Relaxed structures: Ni2B

Films of Ni2B with (001) faces were cut to different thicknesses. Each has the bulk's composition, and bare surfaces. The in-plane lattice was held at the bulk's, and all atoms relaxed.

Ni2B (Pnma), relaxed in r2SCAN+rVV10:
{"group": "Pnma", "cell": {"a": 5.188, "b": 3.194, "c": 6.229}, "sites": [["B", "4c", 0.2458, 0.75, 0.6232], ["Ni", "4c", 0.0267, 0.25, 0.8311], ["Ni", "4c", 0.148, 0.25, 0.4349]]}

The (001) surface of Ni2B (Pnma), 6.2 Å film, relaxed in r2SCAN:
12
Lattice="5.2001 0 0 0 3.2035 0 0 0 18.2241" pbc="T T F"
Ni 2.627 2.403 6.617
B 3.852 0.801 7.002
Ni 0.727 0.801 7.057
Ni 4.473 2.403 8.019
B 1.291 2.403 8.163
Ni 2.631 0.801 8.575
Ni 0.031 0.801 9.649
B 3.891 2.403 10.061
Ni 1.873 2.403 10.205
B 1.252 0.801 11.222
Ni 3.327 0.801 11.167
Ni 0.027 2.403 11.607

The (001) surface of Ni2B (Pnma), 6.2 Å film, relaxed in PBEsol:
12
Lattice="5.1791 0 0 0 3.2006 0 0 0 18.2241" pbc="T T F"
Ni 2.601 2.4 6.624
B 3.831 0.8 6.997
Ni 0.73 0.8 7.064
Ni 4.451 2.4 8.01
B 1.285 2.4 8.187
Ni 2.638 0.8 8.595
Ni 0.049 0.8 9.629
B 3.875 2.4 10.037
Ni 1.862 2.4 10.214
B 1.242 0.8 11.227
Ni 3.32 0.8 11.16
Ni 0.011 2.4 11.601

The (001) surface of Ni2B (Pnma), 6.2 Å film, relaxed in r2SCAN+rVV10:
12
Lattice="5.1877 0 0 0 3.1953 0 0 0 18.2241" pbc="T T F"
Ni 2.614 2.396 6.619
B 3.841 0.799 6.995
Ni 0.728 0.799 7.061
Ni 4.46 2.396 8.016
B 1.287 2.396 8.176
Ni 2.634 0.799 8.583
Ni 0.04 0.799 9.641
B 3.88 2.396 10.048
Ni 1.866 2.396 10.208
B 1.247 0.799 11.229
Ni 3.322 0.799 11.163
Ni 0.02 2.396 11.605

The (001) surface of Ni2B (Pnma), 9.3 Å film, relaxed in r2SCAN+rVV10:
18
Lattice="5.1877 0 0 0 3.1953 0 0 0 21.3399" pbc="T T F"
Ni 2.752 2.396 6.636
B 3.99 0.799 6.984
Ni 0.903 0.799 7.08
Ni 4.617 2.396 7.983
B 1.434 2.396 8.188
Ni 2.838 0.799 8.639
Ni 0.1 0.799 9.666
B 3.898 2.396 9.929
Ni 1.841 2.396 10.201
Ni 3.346 0.799 11.139
B 1.289 0.799 11.411
Ni 5.088 2.396 11.674
Ni 2.35 2.396 12.701
B 3.754 0.799 13.152
Ni 0.57 0.799 13.357
Ni 4.284 2.396 14.26
B 1.198 2.396 14.356
Ni 2.436 0.799 14.704

The (001) surface of Ni2B (Pnma), 12.5 Å film, relaxed in r2SCAN:
24
Lattice="5.2001 0 0 0 3.2035 0 0 0 24.4558" pbc="T T F"
Ni 2.646 2.403 6.636
B 3.892 0.801 6.981
Ni 0.792 0.801 7.076
Ni 4.518 2.403 7.978
B 1.325 2.403 8.198
Ni 2.729 0.801 8.625
Ni 0.066 0.801 9.655
B 3.853 2.403 9.923
Ni 1.783 2.403 10.229
Ni 3.311 0.801 11.091
B 1.27 0.801 11.417
Ni 5.015 2.403 11.728
Ni 2.415 2.403 12.728
B 3.87 0.801 13.039
Ni 0.711 0.801 13.365
Ni 4.383 2.403 14.226
B 1.253 2.403 14.533
Ni 2.666 0.801 14.801
Ni 0.129 0.801 15.831
B 3.925 2.403 16.258
Ni 1.918 2.403 16.478
Ni 3.392 0.801 17.38
B 1.292 0.801 17.475
Ni 0.046 2.403 17.82

The (001) surface of Ni2B (Pnma), 12.5 Å film, relaxed in PBEsol:
24
Lattice="5.1791 0 0 0 3.2006 0 0 0 24.4558" pbc="T T F"
Ni 2.614 2.4 6.643
B 3.86 0.8 6.983
Ni 0.778 0.8 7.081
Ni 4.487 2.4 7.98
B 1.309 2.4 8.221
Ni 2.713 0.8 8.635
Ni 0.085 0.8 9.642
B 3.848 2.4 9.925
Ni 1.786 2.4 10.24
Ni 3.314 0.8 11.09
B 1.275 0.8 11.42
Ni 5.006 2.4 11.731
Ni 2.417 2.4 12.725
B 3.864 0.8 13.036
Ni 0.724 0.8 13.366
Ni 4.375 2.4 14.216
B 1.259 2.4 14.531
Ni 2.674 0.8 14.813
Ni 0.123 0.8 15.821
B 3.899 2.4 16.235
Ni 1.897 2.4 16.475
Ni 3.368 0.8 17.375
B 1.271 0.8 17.473
Ni 0.024 2.4 17.813

The (001) surface of Ni2B (Pnma), 12.5 Å film, relaxed in r2SCAN+rVV10:
24
Lattice="5.1877 0 0 0 3.1953 0 0 0 24.4558" pbc="T T F"
Ni 2.625 2.396 6.642
B 3.872 0.799 6.98
Ni 0.782 0.799 7.083
Ni 4.496 2.396 7.983
B 1.312 2.396 8.216
Ni 2.718 0.799 8.634
Ni 0.08 0.799 9.65
B 3.851 2.396 9.924
Ni 1.786 2.396 10.239
Ni 3.315 0.799 11.09
B 1.276 0.799 11.422
Ni 5.011 2.396 11.731
Ni 2.417 2.396 12.725
B 3.87 0.799 13.034
Ni 0.721 0.799 13.366
Ni 4.38 2.396 14.217
B 1.258 2.396 14.531
Ni 2.674 0.799 14.806
Ni 0.124 0.799 15.822
B 3.906 2.396 16.239
Ni 1.903 2.396 16.473
Ni 3.376 0.799 17.373
B 1.278 0.799 17.476
Ni 0.031 2.396 17.814
